Relaxed structures from a DFT study of interstitial N in InSb (F-43m)

They can include metastable forms and reference structures, such as a clean host or a free molecule. Learned potentials proposed many of the starting structures, and made any amorphous part.

A periodic cell (In64NSb64, charge +1), relaxed in r2SCAN+rVV10:
129
Lattice="-13.0415 0 13.0415 0 13.0415 13.0415 -13.0415 13.0415 0" pbc="T T T"
In -3.298 3.298 0.036
In -9.788 9.804 0.026
N -12.736 12.676 1.181
In -3.275 0.154 3.343
In -0.145 3.246 3.327
In -6.532 3.304 3.267
In -3.29 6.529 3.271
In -9.761 6.556 3.251
In -6.529 9.756 3.258
In -12.976 9.744 3.379
In -9.744 12.956 3.363
Sb -4.891 4.895 4.92
Sb -8.151 8.159 4.921
Sb -11.365 11.363 5.015
Sb -14.727 14.726 5.07
In -6.518 6.528 6.541
In -6.535 13.005 6.485
In -9.786 16.291 6.52
In -9.74 9.739 6.638
In -13.032 13.03 6.569
In -16.358 16.373 6.663
Sb -8.159 4.882 8.146
Sb -11.419 8.1 8.197
Sb -4.875 8.166 8.151
Sb -14.682 11.395 8.164
Sb -8.106 11.413 8.206
Sb -17.979 14.661 8.197
Sb -11.403 14.681 8.172
Sb -14.658 17.991 8.209
In -6.564 3.27 9.818
In -9.774 6.473 9.819
In -3.255 6.587 9.831
In -13.052 9.762 9.789
In -6.474 9.772 9.826
In -16.307 13.036 9.786
In -9.767 13.053 9.795
In -13.031 16.317 9.795
Sb -11.457 4.828 11.405
Sb -14.693 8.134 11.402
Sb -8.144 8.139 11.417
Sb -17.937 11.388 11.394
Sb -11.41 11.406 11.391
Sb -4.833 11.443 11.424
Sb -21.234 14.616 11.397
Sb -14.665 14.669 11.398
Sb -8.141 14.695 11.41
Sb -17.923 17.933 11.407
Sb -11.388 17.948 11.405
Sb -14.618 21.26 11.421
In -13.055 6.507 13.02
In -16.313 9.768 13.039
In -9.785 9.781 13.022
In -19.557 13.02 13.021
In -13.034 13.037 13.021
In -6.513 13.053 13.023
In -23.07 16.035 13.026
In -16.291 16.297 13.025
In -9.766 16.325 13.047
In -19.564 19.541 13.044
In -13.02 19.576 13.029
In -16.062 23.058 13.076
Sb -11.413 8.133 14.636
Sb -14.669 11.404 14.642
Sb -8.139 11.411 14.639
Sb -17.935 14.665 14.639
Sb -11.404 14.676 14.643
Sb -21.308 17.789 14.556
Sb -14.665 17.945 14.64
Sb -17.824 21.281 14.571
Sb -14.693 4.909 14.677
Sb -17.948 8.137 14.657
Sb -21.186 11.415 14.678
Sb -4.918 14.699 14.676
Sb -8.138 17.967 14.659
Sb -11.419 21.218 14.677
Sb -24.727 14.363 14.909
Sb -14.413 24.709 14.94
In -9.777 6.46 16.217
In -6.487 9.765 16.228
In -19.599 16.292 16.236
In -16.313 19.581 16.245
In -13.042 9.767 16.262
In -16.304 13.034 16.264
In -9.768 13.046 16.263
In -13.036 16.312 16.263
Sb -17.961 17.938 17.844
Sb -21.173 21.151 17.824
Sb -14.665 8.144 17.905
Sb -17.929 11.401 17.896
Sb -11.402 11.403 17.875
Sb -21.183 14.68 17.928
Sb -14.671 14.675 17.877
Sb -8.143 14.673 17.901
Sb -24.44 17.871 17.864
Sb -11.397 17.941 17.886
Sb -14.693 21.167 17.93
Sb -17.885 24.428 17.863
In -13.049 6.451 19.48
In -9.758 9.747 19.454
In -16.302 9.774 19.526
In -13.035 13.04 19.49
In -6.447 13.056 19.471
In -16.327 16.306 19.472
In -9.771 16.316 19.517
In -19.566 19.556 19.508
In -13.015 19.565 19.525
In -16.298 22.82 19.557
Sb -21.099 24.402 21.033
Sb -14.665 11.419 21.128
Sb -17.97 14.694 21.105
Sb -11.413 14.676 21.119
Sb -14.715 17.963 21.092
Sb -24.408 21.109 21.057
Sb -21.188 17.941 21.16
Sb -17.949 21.181 21.155
In -13.045 9.669 22.629
In -9.641 13.055 22.595
In -16.368 13.034 22.697
In -13.053 16.365 22.681
In -19.57 16.3 22.787
In -22.809 19.568 22.801
In -16.308 19.565 22.784
In -19.566 22.813 22.795
Sb -24.233 24.268 24.091
Sb -14.807 14.805 24.268
Sb -17.931 17.927 24.411
Sb -21.207 21.213 24.442
In -12.958 13.002 25.194
In -19.559 19.567 26.036

A periodic cell (In64NSb64, atomic moments summing to 0.5 μB), relaxed in r2SCAN+rVV10:
129
Lattice="-13.0415 0 13.0415 0 13.0415 13.0415 -13.0415 13.0415 0" pbc="T T T"
In -6.502 3.265 3.237
In -9.763 6.519 3.244
In -13.018 9.87 3.2
In -16.168 13.049 3.185
In -3.287 6.546 3.267
In -0.141 3.446 3.4
In -9.647 12.86 3.566
Sb -4.88 4.878 4.893
Sb -8.148 8.152 4.887
Sb -14.703 14.693 4.963
Sb -11.406 11.277 5.054
In -6.51 6.522 6.507
In -0.022 6.536 6.543
In -3.276 9.779 6.509
In -13.035 13.044 6.546
In -9.745 9.676 6.647
In -6.472 13.01 6.584
In -16.326 16.31 6.577
In -9.792 16.296 6.555
Sb -8.152 4.887 8.123
Sb -14.683 11.404 8.148
Sb -17.942 14.635 8.141
Sb -11.431 8.078 8.205
Sb -4.885 8.142 8.154
Sb -8.116 11.379 8.199
Sb -11.403 14.658 8.183
Sb -14.679 17.946 8.182
In -6.506 3.263 9.737
In -0.027 9.736 9.707
In -9.765 6.474 9.812
In -13.045 9.781 9.776
In -6.483 9.753 9.833
In -16.312 13.028 9.789
In -9.759 13.027 9.8
In -3.248 13.026 9.78
In -13.04 16.306 9.791
In -16.313 19.573 9.817
Sb -21.166 14.632 11.294
Sb -11.493 4.897 11.361
Sb -8.146 8.118 11.43
Sb -14.699 8.16 11.388
Sb -17.965 11.404 11.404
Sb -11.408 11.399 11.41
Sb -4.842 11.396 11.439
Sb -14.674 14.663 11.406
Sb -8.123 14.669 11.41
Sb -17.95 17.915 11.412
Sb -11.394 17.933 11.405
Sb -14.666 21.205 11.42
In -12.754 0.204 12.622
In -10.014 3.009 12.815
In -13.054 6.56 13.02
In -16.331 9.779 13.031
In -9.777 9.771 13.041
In -13.04 13.036 13.033
In -6.491 13.037 13.034
In -19.588 13.066 13.017
In -16.307 16.293 13.037
In -9.765 16.298 13.031
In -3.278 16.312 13.033
In -13.03 19.564 13.027
In -9.792 22.818 13.03
In -19.646 19.456 13.077
In -16.196 22.893 13.109
N -24.174 14.375 13.453
Sb -14.413 24.666 14.511
Sb -14.708 4.944 14.642
Sb -14.685 11.403 14.649
Sb -21.391 17.722 14.56
Sb -8.131 17.938 14.645
Sb -17.924 21.165 14.604
Sb -11.412 8.146 14.669
Sb -17.96 8.165 14.672
Sb -21.236 11.448 14.651
Sb -8.129 11.4 14.651
Sb -17.948 14.663 14.661
Sb -11.399 14.663 14.652
Sb -4.861 14.661 14.672
Sb -14.67 17.933 14.651
Sb -11.407 21.194 14.668
Sb -24.708 14.377 15.399
In -19.629 16.29 16.246
In -22.812 19.503 16.236
In -19.603 9.81 16.275
In -13.052 9.782 16.284
In -16.314 13.031 16.286
In -9.764 13.031 16.275
In -13.038 16.299 16.272
In -16.31 19.569 16.277
In -19.522 22.804 16.259
Sb -21.179 21.153 17.849
Sb -14.654 21.241 17.848
Sb -17.844 24.453 17.826
Sb -14.673 8.154 17.929
Sb -17.947 11.402 17.916
Sb -11.414 11.412 17.899
Sb -14.676 14.668 17.897
Sb -8.138 14.674 17.896
Sb -17.974 17.921 17.863
Sb -11.399 17.924 17.9
Sb -21.122 14.681 18.033
Sb -24.429 17.981 17.985
In -9.777 9.741 19.474
In -13.041 13.047 19.531
In -6.451 13.031 19.453
In -16.343 16.292 19.495
In -9.778 16.29 19.538
In -19.566 19.558 19.524
In -13.031 19.603 19.479
In -16.288 22.821 19.524
Sb -21.131 24.413 21.044
Sb -14.711 17.978 21.061
Sb -17.93 21.192 21.148
Sb -14.676 11.414 21.157
Sb -17.9 14.674 21.207
Sb -11.413 14.667 21.165
Sb -21.182 17.942 21.185
Sb -24.427 21.184 21.158
In -9.702 12.991 22.68
In -13.089 16.373 22.692
In -19.555 16.306 22.81
In -22.813 19.569 22.817
In -16.297 19.566 22.774
In -19.563 22.825 22.773
Sb -24.361 24.355 24.269
Sb -14.697 14.766 24.354
Sb -17.921 17.946 24.423
Sb -21.182 21.21 24.432
In -19.552 19.575 26.052

A periodic cell (In27NSb27, charge -1), relaxed in r2SCAN+rVV10:
55
Lattice="9.7811 0 -9.7811 0 9.7811 -9.7811 9.7811 9.7811 0" pbc="T T T"
In 9.784 9.807 -19.512
In 16.293 16.304 -19.534
Sb 11.483 11.374 -17.892
Sb 14.66 14.639 -17.931
Sb 17.938 17.92 -17.891
In 6.517 9.715 -16.228
In 13.082 16.279 -16.244
In 9.723 6.592 -16.083
Sb 8.02 11.615 -14.78
Sb 14.617 11.334 -14.738
Sb 17.849 14.496 -14.744
Sb 11.398 14.679 -14.635
Sb 14.738 17.832 -14.564
Sb 11.149 8.414 -14.44
In 13.041 12.99 -13.084
In 12.815 6.637 -12.984
In 3.311 9.756 -13.018
In 16.261 9.8 -13.028
In 16.228 15.996 -12.979
In 9.77 16.324 -12.992
In 9.472 10.375 -12.766
Sb 8.697 7.485 -12.016
N 7.929 9.349 -11.708
Sb 4.921 11.48 -11.482
Sb 14.641 8.139 -11.397
Sb 17.918 11.394 -11.391
Sb 8.149 14.669 -11.381
Sb 11.42 17.95 -11.374
Sb 11.401 4.813 -11.345
Sb 14.544 14.559 -11.303
Sb 11.492 11.524 -11.249
In 6.774 9.922 -10.053
In 3.285 12.983 -9.796
In 9.716 6.396 -9.69
In 3.294 6.593 -9.697
In 13.032 9.719 -9.705
In 16.277 12.981 -9.734
In 9.869 13.2 -9.648
Sb 5.079 8.298 -8.332
Sb 8.256 11.4 -8.18
Sb 8.062 4.85 -8.065
Sb 11.392 8.056 -8.12
Sb 14.652 11.364 -8.071
Sb 11.436 14.843 -7.978
In 9.841 3.283 -6.564
In 6.491 12.902 -6.615
In 3.26 3.274 -6.478
In 6.464 6.612 -6.535
In 3.234 9.549 -6.519
In 9.819 9.757 -6.499
Sb 4.733 5.098 -4.892
Sb 8.144 8.165 -4.865
Sb 11.441 11.381 -4.861
In 6.408 3.454 -3.333
In 9.776 13.022 -3.26

A periodic cell (In27NSb27, charge -1), relaxed in r2SCAN+rVV10:
55
Lattice="9.7811 0 -9.7811 0 9.7811 -9.7811 9.7811 9.7811 0" pbc="T T T"
Sb 14.507 14.882 -18.035
Sb 11.431 11.323 -17.913
Sb 17.95 17.911 -17.921
In 6.556 9.809 -16.296
In 9.83 13.006 -16.297
In 16.256 13.812 -16.207
Sb 11.409 8.009 -14.675
Sb 14.708 11.072 -14.689
Sb 11.483 14.675 -14.72
Sb 14.699 17.963 -14.661
Sb 8.205 11.396 -14.638
Sb 18.091 14.895 -14.483
In 13.289 13.053 -13.256
In 9.911 9.775 -13.056
In 3.276 9.804 -13.025
In 6.593 13.061 -12.975
In 9.809 16.171 -12.991
In 6.589 6.707 -12.908
Sb 11.659 11.452 -11.612
Sb 14.752 14.676 -11.455
Sb 11.425 4.78 -11.404
Sb 14.711 7.993 -11.378
Sb 17.925 11.32 -11.423
Sb 4.959 11.365 -11.38
Sb 11.451 17.875 -11.432
Sb 8.277 8.264 -11.302
Sb 8.333 14.486 -11.27
In 13.107 9.766 -9.876
In 9.822 6.445 -9.78
In 16.33 13.002 -9.804
In 6.652 16.222 -9.822
In 13.005 16.16 -9.791
In 9.814 19.499 -9.802
In 6.578 9.8 -9.652
In 9.715 12.386 -9.728
In 3.3 12.945 -9.745
Sb 11.282 14.47 -8.325
Sb 4.88 8.03 -8.204
Sb 11.346 8.264 -8.241
Sb 14.677 11.393 -8.169
Sb 8.171 4.842 -8.146
Sb 7.777 11.475 -7.747
In 9.682 9.799 -6.552
In 12.997 13.058 -6.578
In 9.878 16.236 -6.634
In 6.522 6.476 -6.507
In 12.94 6.713 -6.543
In 3.221 9.591 -6.549
N 6.298 11.731 -6.235
Sb 4.914 4.792 -4.9
Sb 8.217 8.034 -4.87
Sb 11.411 11.362 -4.934
In 3.287 6.41 -3.259
In 9.772 12.939 -3.277
In 6.56 9.582 -3.203

A periodic cell (In27NSb27, charge +1), relaxed in r2SCAN+rVV10:
55
Lattice="9.7811 0 -9.7811 0 9.7811 -9.7811 9.7811 9.7811 0" pbc="T T T"
Sb 11.249 11.497 -18.016
Sb 17.845 17.948 -18.015
Sb 14.642 14.657 -17.941
In 12.834 10.217 -16.105
Sb 11.619 7.498 -14.802
Sb 8.11 11.453 -14.825
Sb 11.397 14.656 -14.699
Sb 17.922 14.672 -14.658
Sb 14.649 17.93 -14.69
Sb 14.758 11.537 -14.565
N 11.665 9.445 -14.438
In 9.955 10.077 -13.252
In 6.591 6.63 -13.044
In 6.563 12.919 -13.002
In 13.102 13.186 -12.986
Sb 8.259 8.336 -11.546
Sb 11.376 4.842 -11.39
Sb 14.686 8.167 -11.399
Sb 4.882 11.344 -11.385
Sb 11.502 11.49 -11.391
Sb 17.896 11.451 -11.434
Sb 8.148 14.641 -11.444
Sb 14.714 14.835 -11.376
Sb 11.384 17.919 -11.431
In 9.767 6.629 -9.882
In 6.507 3.319 -9.802
In 13.03 9.774 -9.771
In 3.262 13.004 -9.786
In 9.737 12.985 -9.814
In 3.241 6.6 -9.717
In 6.466 9.69 -9.733
Sb 8.071 5.064 -8.239
Sb 11.4 8.151 -8.159
Sb 8.108 11.378 -8.175
Sb 14.656 11.449 -8.195
Sb 11.398 14.604 -8.22
Sb 4.658 8.281 -7.945
In 9.629 16.212 -6.719
In 9.674 3.416 -6.622
In 16.229 9.773 -6.569
In 6.542 13.065 -6.554
In 13.022 6.514 -6.53
In 6.413 6.586 -6.521
In 9.748 9.769 -6.544
In 13.006 13.02 -6.527
Sb 4.986 4.738 -4.912
Sb 8.139 8.127 -4.907
Sb 11.392 11.374 -4.912
In 9.779 6.498 -3.289
In 6.543 9.754 -3.272
In 13.024 9.768 -3.266
In 9.789 13.019 -3.296
In 3.501 6.271 -3.104
In 9.729 9.764 -0.071
In 6.488 6.45 -0.043

A periodic cell (In64NSb64, charge +1), relaxed in r2SCAN+rVV10:
129
Lattice="-13.0415 0 13.0415 0 13.0415 13.0415 -13.0415 13.0415 0" pbc="T T T"
In -13.036 13.04 0.011
In -3.265 0.029 3.25
In -6.521 3.317 3.25
In -9.768 6.576 3.272
In -13.05 9.798 3.27
In -9.767 13.007 3.294
In -13.02 16.273 3.291
Sb -4.884 4.976 4.839
Sb -8.161 8.214 4.911
Sb -11.414 11.392 4.926
Sb -14.692 14.689 4.902
In -6.531 0.066 6.509
In -9.791 3.315 6.524
In -3.257 3.351 6.48
In -6.526 6.565 6.511
In -6.542 13.017 6.515
In -13.038 13.064 6.507
In -9.788 16.297 6.516
In -13.059 6.601 6.598
In -9.877 9.744 6.633
Sb -8.2 4.982 8.15
Sb -14.782 11.515 8.089
Sb -17.987 14.813 8.1
Sb -4.891 8.175 8.153
Sb -8.17 11.401 8.162
Sb -11.418 14.684 8.156
Sb -14.664 17.966 8.154
Sb -11.639 8.262 8.396
In -16.369 13.187 9.717
In -9.785 0.022 9.774
In -6.57 3.357 9.784
In -9.85 6.584 9.806
In -3.259 6.55 9.783
In -6.523 9.794 9.792
In -3.27 13.043 9.775
In -9.737 13.098 9.773
In -13.043 16.324 9.781
In -13.244 10.201 10.014
Sb -14.487 7.503 11.322
Sb -17.973 11.494 11.306
Sb -11.299 4.754 11.408
Sb -8.143 8.15 11.421
Sb -4.895 11.425 11.419
Sb -21.15 14.657 11.389
Sb -14.668 14.692 11.407
Sb -8.138 14.722 11.428
Sb -17.926 17.962 11.417
Sb -11.417 17.969 11.402
Sb -14.672 21.221 11.411
Sb -11.314 11.549 11.51
N -14.429 9.455 11.665
In -16.109 10.102 12.851
In -19.501 6.624 13.036
In -22.827 9.802 13.037
In -9.75 9.78 13.05
In -3.265 9.796 13.047
In -19.55 13.039 13.044
In -6.524 13.062 13.038
In -16.294 16.321 13.036
In -9.741 16.398 13.038
In -13.043 19.594 13.041
In -12.983 13.172 13.1
In -22.741 16.21 13.091
In -19.555 19.57 13.059
In -12.802 6.278 13.211
Sb -17.755 8.293 14.496
Sb -14.693 4.835 14.718
Sb -11.386 8.174 14.696
Sb -21.181 11.41 14.67
Sb -14.593 11.525 14.725
Sb -8.162 11.451 14.678
Sb -24.437 14.639 14.702
Sb -17.918 14.677 14.66
Sb -4.905 14.7 14.672
Sb -11.372 14.812 14.715
Sb -21.177 17.927 14.683
Sb -14.68 17.968 14.668
Sb -8.106 18.029 14.664
Sb -17.943 21.221 14.683
Sb -11.414 21.221 14.675
Sb -14.679 24.467 14.68
In -16.299 6.614 16.237
In -19.496 9.782 16.246
In -13.044 9.793 16.315
In -6.535 9.815 16.297
In -16.297 13.078 16.323
In -9.787 13.098 16.295
In -19.552 16.285 16.299
In -13.041 16.405 16.348
In -22.808 19.557 16.309
In -16.315 19.581 16.302
Sb -14.667 8.168 17.937
Sb -17.924 11.423 17.925
Sb -11.402 11.442 17.913
Sb -21.191 14.671 17.936
Sb -14.646 14.698 17.925
Sb -8.162 14.736 17.922
Sb -24.45 17.941 17.934
Sb -17.932 17.928 17.924
Sb -21.197 21.213 17.92
Sb -14.682 21.205 17.936
Sb -17.958 24.503 17.92
Sb -11.413 18.035 17.983
In -9.784 9.809 19.542
In -16.329 16.261 19.535
In -19.593 19.545 19.525
In -16.334 22.841 19.515
In -13.029 6.539 19.562
In -16.3 9.801 19.564
In -13.037 13.055 19.554
Sb -14.671 17.869 21.143
Sb -17.992 21.234 21.134
Sb -14.667 11.432 21.186
Sb -17.955 14.654 21.185
Sb -11.405 14.691 21.175
Sb -21.208 17.941 21.184
Sb -24.448 21.227 21.179
Sb -21.204 24.497 21.159
In -16.451 19.461 22.643
In -13.04 9.802 22.817
In -19.571 16.31 22.798
In -13.048 16.281 22.827
In -22.829 19.587 22.807
In -19.61 22.848 22.791
Sb -21.2 21.216 24.441
Sb -24.45 24.473 24.445
Sb -14.671 14.657 24.454
Sb -17.957 17.92 24.465
In -16.298 16.289 26.063

A periodic cell (In27NSb27, charge +1), relaxed in r2SCAN+rVV10:
55
Lattice="9.7811 0 -9.7811 0 9.7811 -9.7811 9.7811 9.7811 0" pbc="T T T"
In 13.046 13.068 -19.523
Sb 11.435 11.352 -17.96
Sb 17.912 17.893 -17.974
Sb 14.671 14.698 -17.907
In 9.775 6.529 -16.295
In 13.052 9.768 -16.267
In 13.037 16.275 -16.238
Sb 11.302 14.594 -14.786
Sb 17.98 14.565 -14.778
Sb 11.414 8.129 -14.669
Sb 14.666 11.42 -14.663
Sb 8.124 11.354 -14.636
Sb 14.461 17.721 -14.265
In 6.801 6.465 -13.095
In 12.965 13.058 -13.128
In 9.835 16.267 -13.06
In 9.781 3.263 -13.031
In 9.82 9.764 -13.026
In 6.551 13.069 -13.031
N 13.674 16.98 -12.394
Sb 14.383 15.045 -11.692
Sb 11.793 17.712 -11.618
Sb 11.416 4.872 -11.407
Sb 8.226 8.128 -11.374
Sb 14.655 8.15 -11.435
Sb 11.427 11.423 -11.422
Sb 17.881 11.43 -11.436
Sb 4.921 11.476 -11.374
Sb 8.174 14.695 -11.414
In 16.186 13.202 -9.91
In 6.454 9.683 -9.843
In 13.013 9.754 -9.799
In 9.723 12.976 -9.816
In 9.83 6.489 -9.734
In 3.194 6.452 -9.494
Sb 8.108 4.871 -8.192
Sb 8.085 11.331 -8.222
Sb 14.641 11.439 -8.222
Sb 4.916 8.125 -8.078
Sb 11.447 8.127 -8.12
Sb 11.295 14.559 -8.086
In 9.686 3.146 -6.615
In 9.727 9.727 -6.579
In 16.307 9.83 -6.579
In 6.491 12.976 -6.584
In 3.271 3.255 -6.516
In 6.564 6.492 -6.475
Sb 11.295 11.462 -5.002
Sb 4.894 4.872 -4.887
Sb 8.179 8.131 -4.861
In 3.206 0.31 -3.302
In 3.26 6.492 -3.261
In 6.511 9.761 -3.288
In 6.481 6.495 -0.041
In 9.78 9.789 -0.041

A periodic cell (In64NSb64, atomic moments summing to 0.6 μB), relaxed in r2SCAN+rVV10:
129
Lattice="-13.0415 0 13.0415 0 13.0415 13.0415 -13.0415 13.0415 0" pbc="T T T"
In -6.51 6.51 0
In -3.281 6.355 3.136
In -6.522 3.301 3.308
In -9.784 6.526 3.262
In -6.501 9.752 3.288
In -9.763 12.998 3.262
In -13.023 16.248 3.257
Sb -4.881 4.919 4.941
Sb -8.159 8.147 4.903
Sb -11.407 11.388 4.897
Sb -14.667 14.65 4.899
N -2.585 8.071 6.182
In -6.515 0.007 6.519
In -9.781 3.283 6.548
In -13.041 6.514 6.528
In -9.787 9.768 6.548
In -13.031 13.02 6.528
In -6.485 12.99 6.54
In -16.285 16.295 6.523
In -6.511 6.569 6.561
In -9.709 16.2 6.552
In -3.421 9.907 6.756
Sb -14.688 17.979 8.125
Sb -8.137 4.902 8.165
Sb -11.419 8.136 8.172
Sb -14.674 11.401 8.159
Sb -8.178 11.425 8.175
Sb -17.931 14.678 8.154
Sb -11.443 14.677 8.173
Sb -5.067 8.229 8.303
In -3.289 6.594 9.728
In -13.06 3.254 9.805
In -9.792 6.499 9.797
In -19.562 9.785 9.777
In -13.051 9.77 9.797
In -22.816 13.041 9.781
In -16.302 13.043 9.778
In -9.812 13.049 9.801
In -3.272 13.031 9.807
In -19.554 16.307 9.795
In -13.087 16.34 9.767
In -6.529 16.284 9.8
In -9.783 19.559 9.779
In -13.046 22.793 9.777
In -6.676 9.81 9.934
Sb -11.413 4.867 11.43
Sb -14.675 8.133 11.421
Sb -17.927 11.409 11.412
Sb -11.425 11.402 11.434
Sb -4.919 11.42 11.448
Sb -21.182 14.662 11.414
Sb -14.687 14.691 11.408
Sb -8.163 14.664 11.436
Sb -11.418 17.933 11.407
Sb -17.909 17.956 11.386
Sb -14.682 21.19 11.416
Sb -8.24 8.121 11.514
In -13.031 6.514 13.048
In -22.798 9.769 13.046
In -16.298 9.773 13.039
In -19.551 13.036 13.046
In -13.045 13.073 13.026
In -3.281 16.223 13.02
In -16.314 16.323 13.039
In -9.79 16.311 13.05
In -19.547 19.538 13.044
In -13.042 19.565 13.037
In -13.017 26.03 13.035
In -9.848 9.769 13.12
In -3.279 9.77 13.051
In -6.539 13.043 13.088
In -22.817 16.276 13.05
Sb -14.637 4.785 14.597
Sb -14.699 11.455 14.646
Sb -17.913 8.139 14.68
Sb -11.475 8.148 14.747
Sb -21.156 11.383 14.677
Sb -8.178 11.408 14.705
Sb -24.432 14.622 14.666
Sb -17.94 14.691 14.669
Sb -11.421 14.685 14.682
Sb -4.915 14.68 14.72
Sb -21.183 17.91 14.673
Sb -14.674 17.941 14.671
Sb -8.149 17.94 14.68
Sb -17.948 21.188 14.686
Sb -11.409 21.194 14.667
Sb -14.674 24.436 14.673
In -13.066 9.896 16.312
In -16.303 13.08 16.296
In -9.781 13.075 16.321
In -19.573 16.291 16.325
In -13.046 16.321 16.305
In -22.805 19.553 16.291
In -16.306 19.561 16.303
In -19.575 22.817 16.319
In -13.045 22.808 16.306
In -16.3 26.071 16.302
Sb -14.39 7.799 17.657
Sb -17.897 11.405 17.917
Sb -21.15 14.6 17.941
Sb -14.673 14.693 17.936
Sb -24.319 17.793 17.893
Sb -17.93 17.928 17.935
Sb -11.408 17.936 17.938
Sb -21.192 21.177 17.947
Sb -14.674 21.182 17.94
Sb -17.931 24.447 17.938
Sb -11.401 11.447 17.966
Sb -8.156 14.695 17.958
In -25.911 19.385 19.546
In -13.035 13.087 19.572
In -16.311 16.298 19.576
In -19.557 19.545 19.573
In -22.817 22.817 19.564
In -16.303 22.813 19.567
Sb -14.633 11.458 21.233
Sb -17.932 14.659 21.209
Sb -11.407 14.691 21.217
Sb -21.188 17.916 21.202
Sb -14.672 17.923 21.199
Sb -24.454 21.177 21.17
Sb -17.933 21.186 21.201
Sb -21.189 24.458 21.187
In -16.305 19.546 22.826
Sb -21.176 21.179 24.447
Sb -24.428 24.418 24.434
Sb -14.66 14.627 24.463
Sb -17.924 17.911 24.46

A periodic cell (In27NSb27, atomic moments summing to 0.5 μB), relaxed in r2SCAN+rVV10:
55
Lattice="9.7811 0 -9.7811 0 9.7811 -9.7811 9.7811 9.7811 0" pbc="T T T"
In 16.477 16.508 -19.463
In 12.897 12.866 -19.369
N 9.972 9.105 -18.338
Sb 14.695 14.723 -18.081
Sb 11.042 10.97 -17.943
Sb 18.044 18.052 -17.592
In 9.714 12.916 -16.352
In 16.248 13.103 -16.376
In 12.997 9.759 -16.31
In 9.792 6.454 -16.118
Sb 14.599 11.466 -14.766
Sb 11.425 14.58 -14.841
Sb 14.732 17.914 -14.775
Sb 11.458 8.125 -14.586
Sb 17.865 14.614 -14.623
Sb 8.139 11.505 -14.496
In 13.026 13.073 -13.06
In 6.494 6.53 -13.024
In 9.799 9.766 -13.008
In 13.082 6.498 -12.944
Sb 11.617 17.805 -11.794
Sb 17.782 11.525 -11.573
Sb 8.154 8.136 -11.405
Sb 14.737 8.18 -11.396
Sb 11.422 11.44 -11.406
Sb 4.844 11.45 -11.363
Sb 14.613 14.715 -11.397
Sb 8.208 14.798 -11.377
Sb 11.457 4.828 -11.343
In 6.481 3.324 -9.76
In 9.799 6.498 -9.797
In 3.197 6.602 -9.755
In 6.524 9.797 -9.816
In 13.068 9.795 -9.798
In 9.785 13.068 -9.788
Sb 4.89 8.186 -8.165
Sb 11.42 8.165 -8.189
Sb 8.13 11.449 -8.177
Sb 8.159 4.897 -8.145
Sb 14.642 11.464 -8.148
Sb 11.359 14.741 -8.141
In 13.074 6.502 -6.612
In 9.79 9.813 -6.582
In 3.238 3.339 -6.536
In 6.5 6.527 -6.54
In 6.513 0.196 -6.42
Sb 8.153 8.179 -4.958
Sb 4.893 4.911 -4.87
Sb 11.41 11.443 -4.936
In 9.784 6.428 -3.46
In 3.42 0.089 -3.429
In 6.44 9.793 -3.398
In 0.04 3.303 -3.275
In 6.494 3.376 -3.118
In 9.882 9.779 -0.819

A periodic cell (In27NSb27, charge +1), relaxed in HSE06:
55
Lattice="9.7811 0 -9.7811 0 9.7811 -9.7811 9.7811 9.7811 0" pbc="T T T"
In 16.483 16.513 -19.462
N 10.035 9.389 -18.429
Sb 14.649 14.647 -18.083
Sb 11.123 11.057 -17.763
Sb 18.192 18.188 -17.627
In 16.244 13.065 -16.38
In 9.86 6.497 -16.168
In 13.044 9.69 -16.204
Sb 11.428 14.584 -14.802
Sb 14.745 17.884 -14.824
Sb 14.628 11.451 -14.721
Sb 17.865 14.679 -14.722
Sb 11.451 8.115 -14.514
Sb 8.095 11.486 -14.466
In 6.513 6.537 -13.049
In 9.784 9.783 -12.973
In 13.023 13.052 -13.044
In 13.097 6.483 -12.906
In 6.465 13.148 -12.875
Sb 11.623 17.78 -11.776
Sb 17.791 11.557 -11.604
Sb 11.355 4.849 -11.392
Sb 8.13 8.141 -11.396
Sb 14.726 8.188 -11.363
Sb 4.841 11.363 -11.401
Sb 11.414 11.445 -11.386
Sb 14.646 14.699 -11.431
Sb 8.194 14.778 -11.362
In 6.479 3.319 -9.76
In 9.761 6.517 -9.77
In 3.249 6.56 -9.771
In 6.514 9.775 -9.768
In 13.047 9.806 -9.778
In 9.784 13.075 -9.769
Sb 11.413 8.156 -8.182
Sb 8.135 11.437 -8.175
Sb 8.137 4.891 -8.135
Sb 4.879 8.157 -8.138
Sb 14.653 11.46 -8.149
Sb 11.4 14.725 -8.15
In 13.053 6.471 -6.628
In 9.779 9.794 -6.576
In 9.644 3.186 -6.481
In 3.259 3.327 -6.529
In 6.492 6.509 -6.517
In 6.528 0.192 -6.442
Sb 8.147 8.162 -4.95
Sb 11.41 11.433 -4.958
Sb 4.884 4.905 -4.846
In 13.175 9.812 -3.482
In 9.769 6.424 -3.44
In 6.454 9.765 -3.367
In 9.779 13.101 -3.377
In 9.857 9.777 -0.906
In 3.068 3.067 -0.02
